Relaxed structures: TaCoSe5

A uniaxial stress strained TaCoSe5 along [100]. Positive strain is tensile. The atoms and the rest of the lattice relaxed, so that the only stress is the imposed one.

TaCoSe5 (Cmcm), +0.75% uniaxial strain along [100], relaxed in r2SCAN+rVV10:
{"group": "Cmcm", "cell": {"a": 3.41, "b": 12.244, "c": 13.988}, "sites": [["Co", "4a", 0, 0, 0], ["Se", "4c", 0, 0.1682, 0.25], ["Se", "8f", 0, 0.1006, 0.6426], ["Se", "8f", 0, 0.3931, 0.5718], ["Ta", "4c", 0, 0.4898, 0.75]]}

TaCoSe5 (Cmcm), +0.75% uniaxial strain along [100], relaxed in rVV10:
{"group": "Cmcm", "cell": {"a": 3.471, "b": 12.302, "c": 14.26}, "sites": [["Co", "4a", 0, 0, 0], ["Se", "4c", 0, 0.1703, 0.25], ["Se", "8f", 0, 0.1017, 0.6428], ["Se", "8f", 0, 0.3914, 0.5715], ["Ta", "4c", 0, 0.4892, 0.75]]}

TaCoSe5 (Cmcm), +1.5% uniaxial strain along [100], relaxed in r2SCAN+rVV10:
{"group": "Cmcm", "cell": {"a": 3.436, "b": 12.195, "c": 13.975}, "sites": [["Co", "4a", 0, 0, 0], ["Se", "4c", 0, 0.1681, 0.25], ["Se", "8f", 0, 0.1011, 0.6428], ["Se", "8f", 0, 0.3936, 0.5716], ["Ta", "4c", 0, 0.49, 0.75]]}

TaCoSe5 (Cmcm), +1.5% uniaxial strain along [100], relaxed in rVV10:
{"group": "Cmcm", "cell": {"a": 3.497, "b": 12.26, "c": 14.244}, "sites": [["Co", "4a", 0, 0, 0], ["Se", "4c", 0, 0.1698, 0.25], ["Se", "8f", 0, 0.1023, 0.6429], ["Se", "8f", 0, 0.392, 0.5715], ["Ta", "4c", 0, 0.4896, 0.75]]}

TaCoSe5 (Cmcm), +2.25% uniaxial strain along [100], relaxed in r2SCAN+rVV10:
{"group": "Cmcm", "cell": {"a": 3.461, "b": 12.153, "c": 13.96}, "sites": [["Co", "4a", 0, 0, 0], ["Se", "4c", 0, 0.1677, 0.25], ["Se", "8f", 0, 0.1015, 0.6429], ["Se", "8f", 0, 0.3943, 0.5715], ["Ta", "4c", 0, 0.4902, 0.75]]}

TaCoSe5 (Cmcm), +2.25% uniaxial strain along [100], relaxed in rVV10:
{"group": "Cmcm", "cell": {"a": 3.523, "b": 12.219, "c": 14.226}, "sites": [["Co", "4a", 0, 0, 0], ["Se", "4c", 0, 0.1692, 0.25], ["Se", "8f", 0, 0.1029, 0.6429], ["Se", "8f", 0, 0.3927, 0.5714], ["Ta", "4c", 0, 0.4902, 0.75]]}

TaCoSe5 (Cmcm), +2.25% uniaxial strain along [100], other dimensions held, relaxed in r2SCAN+rVV10:
{"group": "Cmcm", "cell": {"a": 3.461, "b": 12.297, "c": 13.997}, "sites": [["Co", "4a", 0, 0, 0], ["Se", "4c", 0, 0.1662, 0.25], ["Se", "8f", 0, 0.1003, 0.6431], ["Se", "8f", 0, 0.3955, 0.5716], ["Ta", "4c", 0, 0.4903, 0.75]]}

TaCoSe5 (Cmcm), +2.25% uniaxial strain along [100], other dimensions held, relaxed in rVV10:
{"group": "Cmcm", "cell": {"a": 3.523, "b": 12.344, "c": 14.274}, "sites": [["Co", "4a", 0, 0, 0], ["Se", "4c", 0, 0.1681, 0.25], ["Se", "8f", 0, 0.1017, 0.6432], ["Se", "8f", 0, 0.3937, 0.5715], ["Ta", "4c", 0, 0.49, 0.75]]}
